Gd2Mo4Si3C3 (Cmcm)

The starting structure is that of Sc2Mo4Al3C3 (Cmcm), with Sc replaced by Gd, and Al replaced by Si.

VASP relaxed the atoms and the lattice in PBE+U, with PBE PAW potentials (C, Si, Mo_pv, Gd), a 520 eV cutoff, Gaussian smearing of 0.1 eV, U = 6 eV on Gd f and 6×6×2 k-points along the computed cell's own vectors. The spins are collinear and spin–orbit coupling is left out, so no moment has an orbital part. An atom's moment is the part within a sphere round it, so the atoms' moments needn't add up to the cell's. In a test, a search of spin orders like the one below ended with antiparallel spins for three in four known antiferromagnets, and with parallel ones for seven in eight ferromagnets.

Computing times, on virtual CPUs of a shared Intel Xeon server
Method | k-points | Work | Runs | Total CPU time
PBE+U (VASP) | 6×6×2 | 1 cell of 24 atoms, relaxed | 7 | 19 h
A total includes any relaxation, mostly from another method's geometry, and further runs for band edges, spin states, other properties or references, whose cells and meshes can differ.

The PBE+U formation energy is against the pure elements, each relaxed by the same method, and has no fitted corrections. In a test on known compounds, such values lay typically 0.05 eV per atom from measured enthalpies, and over 0.18 in one case of ten. It doesn't show whether the crystal is stable against other compounds.

Net spin moment of the 24-atom cell: PBE+U gives 0.00 μB
Formation energy: PBE+U gives −0.360 eV/atom
Volume: PBE+U gives 14.42 Å³ per atom

In PBE+U the state given has antiparallel spins that cancel, and no gap or one of under 0.1 eV. Its spins started with sizes of 7 μB on Gd. The crystal was first relaxed from a start with parallel spins, and two other patterns of signs were then tried at that geometry. The lower lay 2 meV per atom of Gd below the first state, so it was relaxed in its turn and is the one given. The first had parallel spins, with a net moment of 28.07 μB for this cell. So small a difference leaves the true order open. The relaxation kept the symmetry of the atoms and their starting spins. Any distortions of under 0.02 Å were then averaged out.

The crystal is orthorhombic (Cmcm). Its 24-atom cell in POSCAR format:
Gd2Mo4Si3C3
1.0
4.7815 -2.7243 0
4.7815 2.7243 0
0 0 13.2806
C Si Mo Gd
6 6 8 4
Direct
0.828 0.828 0
0.172 0.172 0.5
0.172 0.172 0
0.828 0.828 0.5
0.5 0.5 0
0.5 0.5 0.5
0.3226 0.6774 0.25
0.6774 0.3226 0.75
0.3347 0.1759 0.25
0.1759 0.3347 0.75
0.8241 0.6653 0.25
0.6653 0.8241 0.75
0.8331 0.4916 0.5806
0.4916 0.8331 0.4194
0.5084 0.1669 0.9194
0.1669 0.5084 0.0806
0.1669 0.5084 0.4194
0.5084 0.1669 0.5806
0.4916 0.8331 0.0806
0.8331 0.4916 0.9194
0.8363 0.1637 0.123
0.1637 0.8363 0.877
0.8363 0.1637 0.377
0.1637 0.8363 0.623

Spin moments in μB, in the same order of atoms:
PBE+U: 0.00 0.00 0.00 0.00 0.00 0.00 −0.02 0.02 −0.02 0.02 −0.02 0.02 −0.01 0.01 −0.01 0.01 0.01 −0.01 0.01 −0.01 6.89 −6.89 6.89 −6.89